W3CoNi4 (P4/mmm)

W3CoNi4 was built from Fe3CoPt4 (P4/mmm; itself made from FePt by substitution) by replacing Pt by Ni, then replacing Fe by W.

Method
Structure relaxed by PBEsol in the program VASP. Also run on that structure: OFR2 (VASP). Relaxed separately: the machine-learned potential PET-OMat-S.

Computing times, on virtual CPUs of a shared AMD EPYC server
Method | k-points | One run
PBEsol (VASP) | 15×15×3 | not given
OFR2 (VASP) | 15×15×3 | not given
SCAN (VASP) | 15×15×3 | not given
PET-OMat-S | n/a | under 1 s on 1 CPU
PBEsol+DMFT (w2dynamics) | 16×16×4 | 9.5 min on 16 CPUs
One run is the wall time to compute the 8-atom cell from scratch, at fixed geometry with those k-points, plus any analysis of its bands, orbitals and charges, which differs between methods. DMFT's k-points and times are for primitive cells, which can have fewer atoms, and one run covers its bands and all the iterations of its loop.

The anisotropy is the energy with the spins across an axis, as a mean over such directions, less that with them along it. Here that axis is the crystal's main axis of symmetry. It is the spin-orbit part alone, with no dipolar or shape energy, for a perfectly ordered crystal at 0 K, from the magnetic force theorem on a finer k-mesh than the one listed (in the first method, 25×25×5). In tests on 17 metals, PBEsol gave the measured sign for 16, but came within a factor of two for only 10. OFR2 is an orbital-free form of r2SCAN, made for metals, which takes the density's Laplacian in place of the kinetic energy density. The spins were started parallel, and another order may lie lower.

Structure
Tetragonal, P4/mmm (No. 123), with a = 2.619 Å, c = 14.435 Å
W 2g (0, 0, 0.2597), 1a (0, 0, 0)
Co 1b (0, 0, 1/2)
Ni 2h (1/2, 1/2, 0.1297), 2h (1/2, 1/2, 0.3890)

Properties
Property | Method and value
Formation energy (eV/atom) | PBEsol gives 0.068, PET-OMat-S gives 0.090
Spin moment per atom (μB) | PBEsol gives 0.29, OFR2 gives 0.29
Volume per atom (Å³) | PBEsol gives 12.38, PET-OMat-S gives 12.81
Magnetocrystalline anisotropy (positive for an easy axis), in meV/atom | PBEsol gives −0.036

It has no band gap in PBEsol, and the states at the Fermi level are mainly Ni d, Co d and W d. With levels on about a quarter more k-points along each axis than its usual fine mesh, PBEsol gives a magnetocrystalline anisotropy (positive for an easy axis) of −0.054 meV/atom. The force field EAM has no result, as it relaxes the crystal to another structure. Dynamical mean-field theory (PBEsol+DMFT in w2dynamics; U = 7.3 eV and J = 0.88 eV on Co d; U = 8.5 eV and J = 0.93 eV on Ni d) describes the paramagnet at 600 K. Such results depend on U and J. The paramagnet is a metal whose quasiparticles are damped, so its mass enhancement is rough. It has a mass enhancement of 3.0 and unscreened d moments of up to 1.3 μB.

Stability
At 0 K, PET-OMat-S finds no imaginary vibration at the zone centre. In PBEsol it is unstable against its elements.